Relaxed structures: Li2CdGeO4

In Li2CdGeO4, one Cd atom in 4 was replaced by Zn or Hg. All runs used one cell of 32 atoms, in which the atoms and the lattice relaxed.

Li2CdGeO4 (Pmn21), relaxed in r2SCAN (VASP):
{"group": "Pmn2_1", "cell": {"a": 6.675, "b": 5.435, "c": 5.132}, "sites": [["Cd", "2a", 0, 0.6843, 0.0024], ["Ge", "2a", 0, 0.3136, 0.4916], ["Li", "4b", 0.2495, 0.8293, 0.4985], ["O", "2a", 0, 0.294, 0.1481], ["O", "2a", 0, 0.6321, 0.5699], ["O", "4b", 0.2119, 0.1641, 0.6215]]}

Li2CdGeO4 (Pmn21), relaxed in optPBE-vdW (VASP):
{"group": "Pmn2_1", "cell": {"a": 6.721, "b": 5.523, "c": 5.222}, "sites": [["Cd", "2a", 0, 0.6806, 0.0006], ["Ge", "2a", 0, 0.3139, 0.4917], ["Li", "4b", 0.2499, 0.8298, 0.4979], ["O", "2a", 0, 0.294, 0.1497], ["O", "2a", 0, 0.6315, 0.5707], ["O", "4b", 0.2125, 0.163, 0.6218]]}

Zn substituting for Cd in Li2CdGeO4 (Pmn21), 1 in 4, relaxed in r2SCAN (VASP):
32
Lattice="0 5.4519 5.1087 0 -5.459 5.1163 6.5493 -0.0036 5.1125" pbc="T T T"
O 1.4 -0.861 1.927
O 0 1.989 2.153
Ge 0 -1.726 2.546
Li 1.598 0.934 2.602
O 0 -1.696 4.308
O 0 3.722 4.388
O 4.604 0.863 4.453
O 1.717 0.997 4.579
O 3.25 -2.008 4.777
Cd 0 -3.785 5.085
Li 1.58 -0.904 5.131
Li 4.883 -0.943 5.119
Zn 0 1.844 5.124
Ge 3.23 1.717 5.167
O 3.254 -3.862 6.928
O 3.295 1.594 6.924
O 5.149 -0.865 7.04
O 1.386 -0.91 7.074
O 0 2.026 7.13
Li 1.635 0.912 7.628
Ge 0 -1.766 7.731
Cd 3.281 -1.753 7.677
Li 4.952 0.93 7.715
Cd 3.269 3.702 7.673
O 1.945 0.86 9.565
O 4.832 0.994 9.692
O 3.299 -2.011 9.889
Li 1.666 -0.946 10.232
Li 4.969 -0.907 10.243
Ge 3.319 1.714 10.279
O 5.163 -0.913 12.187
Li 4.915 0.908 12.741

Zn substituting for Cd in Li2CdGeO4 (Pmn21), 1 in 4, relaxed in PBEsol (VASP):
32
Lattice="0 5.4867 5.1269 0 -5.4931 5.1337 6.5129 -0.0032 5.1303" pbc="T T T"
O 1.403 -0.87 1.938
O 0 2 2.152
Ge 0 -1.744 2.554
Li 1.593 0.937 2.616
O 0 -1.71 4.32
O 0 3.733 4.402
O 4.592 0.874 4.472
O 1.704 1 4.597
O 3.232 -2.02 4.779
Cd 0 -3.777 5.108
Li 4.86 -0.946 5.137
Zn 0 1.866 5.143
Li 1.573 -0.907 5.152
Ge 3.215 1.738 5.183
O 3.237 -3.875 6.949
O 3.276 1.615 6.945
O 1.386 -0.917 7.103
O 5.11 -0.873 7.068
O 0 2.041 7.145
Cd 3.263 -1.788 7.707
Li 1.617 0.92 7.656
Li 4.92 0.934 7.746
Cd 3.25 3.702 7.704
Ge 0 -1.786 7.758
O 1.921 0.87 9.603
O 4.809 0.997 9.727
O 3.281 -2.023 9.91
Li 1.653 -0.949 10.267
Li 4.939 -0.91 10.282
Ge 3.298 1.735 10.313
O 5.126 -0.92 12.233
Li 4.896 0.917 12.787

Zn substituting for Cd in Li2CdGeO4 (Pmn21), 1 in 4, relaxed in optPBE-vdW (VASP):
32
Lattice="0 5.5307 5.1944 0 -5.54 5.2044 6.607 -0.0046 5.1994" pbc="T T T"
O 1.415 -0.873 1.96
O 0 2.017 2.189
Ge 0 -1.753 2.592
Li 1.616 0.946 2.65
O 0 -1.713 4.378
O 4.651 0.872 4.528
O 0 3.778 4.456
O 1.736 0.999 4.651
O 3.28 -2.039 4.853
Cd 0 -3.819 5.179
Li 4.93 -0.957 5.21
Li 1.593 -0.916 5.224
Zn 0 1.874 5.214
Ge 3.261 1.744 5.253
O 3.285 -3.92 7.039
O 3.322 1.616 7.034
O 1.4 -0.921 7.191
O 5.192 -0.877 7.159
O 0 2.054 7.253
Cd 3.309 -1.792 7.814
Li 1.645 0.926 7.761
Li 4.991 0.942 7.849
Cd 3.298 3.743 7.809
Ge 0 -1.795 7.863
O 1.956 0.867 9.727
O 4.871 0.994 9.85
O 3.327 -2.043 10.053
Li 1.677 -0.962 10.41
Li 5.014 -0.921 10.423
Ge 3.346 1.739 10.453
O 5.207 -0.925 12.391
Li 4.962 0.921 12.961

Hg substituting for Cd in Li2CdGeO4 (Pmn21), 1 in 4, relaxed in r2SCAN (VASP):
32
Lattice="0 5.4238 5.1501 0 -5.4286 5.1553 6.6917 -0.0024 5.1527" pbc="T T T"
O 1.416 -0.893 1.947
O 0 2 2.171
Ge 0 -1.686 2.631
Li 1.671 0.942 2.565
O 0 -1.568 4.393
O 0 3.853 4.365
O 1.966 0.873 4.497
O 4.762 0.883 4.535
O 3.341 -1.994 4.789
Cd 0 -3.707 5.109
Li 1.676 -0.927 5.173
Li 5.026 -0.941 5.159
Hg 0 1.625 5.175
Ge 3.357 1.708 5.2
O 3.358 -3.828 6.962
O 3.333 1.598 6.96
O 1.422 -0.895 7.101
O 5.275 -0.896 7.099
O 0 1.987 7.455
Cd 3.349 -1.706 7.723
Li 5.021 0.94 7.718
Cd 3.342 3.72 7.721
Ge 0 -1.708 7.762
Li 1.675 0.915 7.758
O 4.726 0.87 9.649
O 1.93 0.881 9.688
O 3.351 -1.996 9.942
Li 1.666 -0.943 10.312
Li 5.016 -0.929 10.326
Ge 3.335 1.705 10.352
O 5.27 -0.897 12.254
Li 5.017 0.912 12.91

Hg substituting for Cd in Li2CdGeO4 (Pmn21), 1 in 4, relaxed in PBEsol (VASP):
32
Lattice="0 5.4658 5.1648 0 -5.4722 5.1716 6.6465 -0.0032 5.1682" pbc="T T T"
O 1.418 -0.903 1.96
O 0 2.02 2.172
Ge 0 -1.711 2.639
Li 1.651 0.939 2.574
O 0 -1.595 4.405
O 0 3.872 4.379
O 1.944 0.879 4.515
O 4.744 0.892 4.551
O 3.319 -2.013 4.793
Cd 0 -3.706 5.136
Li 1.665 -0.933 5.187
Li 4.99 -0.945 5.18
Hg 0 1.68 5.189
Ge 3.336 1.729 5.213
O 3.329 -3.849 6.981
O 3.317 1.62 6.978
O 1.423 -0.903 7.128
O 5.229 -0.906 7.129
O 0 2.004 7.459
Li 4.996 0.936 7.743
Cd 3.324 -1.753 7.754
Ge 0 -1.729 7.787
Li 1.665 0.922 7.771
Cd 3.322 3.716 7.75
O 1.903 0.889 9.719
O 4.702 0.875 9.683
O 3.328 -2.016 9.962
Li 1.656 -0.948 10.348
Li 4.982 -0.936 10.355
Ge 3.311 1.725 10.381
O 5.224 -0.907 12.296
Li 4.982 0.919 12.94

Hg substituting for Cd in Li2CdGeO4 (Pmn21), 1 in 4, relaxed in optPBE-vdW (VASP):
32
Lattice="0 5.5152 5.237 0 -5.5205 5.2427 6.7424 -0.0026 5.2399" pbc="T T T"
O 1.43 -0.905 1.982
O 0 2.04 2.215
Li 1.678 0.948 2.612
Ge 0 -1.719 2.678
O 0 3.929 4.433
O 0 -1.598 4.463
O 1.984 0.877 4.569
O 4.806 0.895 4.609
O 3.368 -2.032 4.868
Cd 0 -3.75 5.212
Li 5.065 -0.953 5.253
Li 1.688 -0.943 5.259
Hg 0 1.684 5.264
Ge 3.385 1.737 5.286
O 3.378 -3.895 7.073
O 3.365 1.623 7.07
O 1.437 -0.904 7.218
O 5.312 -0.908 7.222
O 0 2.023 7.577
Cd 3.372 -1.757 7.862
Ge 0 -1.734 7.894
Li 1.691 0.932 7.882
Li 5.065 0.946 7.852
Cd 3.37 3.761 7.86
O 1.936 0.893 9.849
O 4.758 0.875 9.809
O 3.374 -2.034 10.108
Li 1.677 -0.955 10.493
Li 5.054 -0.945 10.499
Ge 3.358 1.735 10.526
O 5.306 -0.906 12.458
Li 5.052 0.929 13.122
